YGa4ScN6 (C2/m)

YGa4ScN6 was derived from Y5ScN6 (C2/m) by replacing 80% of the Y by Ga in an ordered pattern.

Method
We optimised the atoms and lattice with plane-wave HSE06 in VASP, keeping the symmetry. For comparison we relaxed it with r2SCAN (VASP), the machine-learned potential PET-MAD-S 1.6 and PBEsol (VASP).

Computing times, on virtual CPUs of a shared Intel Xeon server
Method | k-points | One run
HSE06 (VASP) | 3×3×3 | 16 min on 16 CPUs
PBEsol (VASP) | 6×6×5 | 3.4 min on 2 CPUs
r2SCAN (VASP) | 6×6×5 | 3.5 min on 4 CPUs
PET-MAD-S 1.6 | n/a | under 1 s on 1 CPU
One run is the wall time to compute the 12-atom cell from scratch, at fixed geometry with those k-points, plus any analysis of its bands, orbitals and charges, which differs between methods. Semilocal runs correct the energies, forces and stresses of HSE06 (VASP) for a coarse k-mesh, and a single run's time leaves them out.

A machine-learned potential finds that this structure, once disturbed, distorts and gains at least 168 meV per atom. The HSE06 k-mesh is coarse, which can put its gap about 0.1 eV off.

Properties
Property | HSE06 | r2SCAN | PET-MAD-S 1.6 | PBEsol
Band gap (eV) | 2.54 | 1.78 | n/a | 1.34
Formation energy (eV/atom) | −0.667 | −0.763 | −0.773 | −0.714
Volume per atom (Å³) | 10.65 | 10.75 | 10.65 | 10.64
Bulk modulus (GPa) | n/a | n/a | 214 | n/a
Harmonic-mean electron mass (m_e) | n/a | 0.171 | n/a | 0.155
Harmonic-mean hole mass (m_e) | n/a | n/a | n/a | 0.41

In HSE06 the gap is nearly direct; the conduction edge is mainly Ga s and N s.

Stability
At 0 K, PET-MAD-S 1.6 finds it unstable, with imaginary vibration at the zone centre (down to 165i cm⁻¹).

Structure
data_YGa4ScN6
_symmetry_space_group_name_H-M 'C2/m'
_symmetry_Int_Tables_number 12
_cell_length_a 5.474
_cell_length_b 9.167
_cell_length_c 5.468
_cell_angle_alpha 90
_cell_angle_beta 111.37
_cell_angle_gamma 90
loop_
_atom_site_label
_atom_site_fract_x
_atom_site_fract_y
_atom_site_fract_z
N1 0.2537 0 0.7395
N2 0.2613 0.1808 0.2523
Sc1 0 0.5 0.5
Y1 0 0 0
Ga1 0 0.3309 0
Ga2 0 0.1703 0.5

Y has 6 N at 2.29 to 2.32 Å; Sc has 6 N at 2.20 to 2.24 Å; Ga has 6 N at 2.03 to 2.30 Å.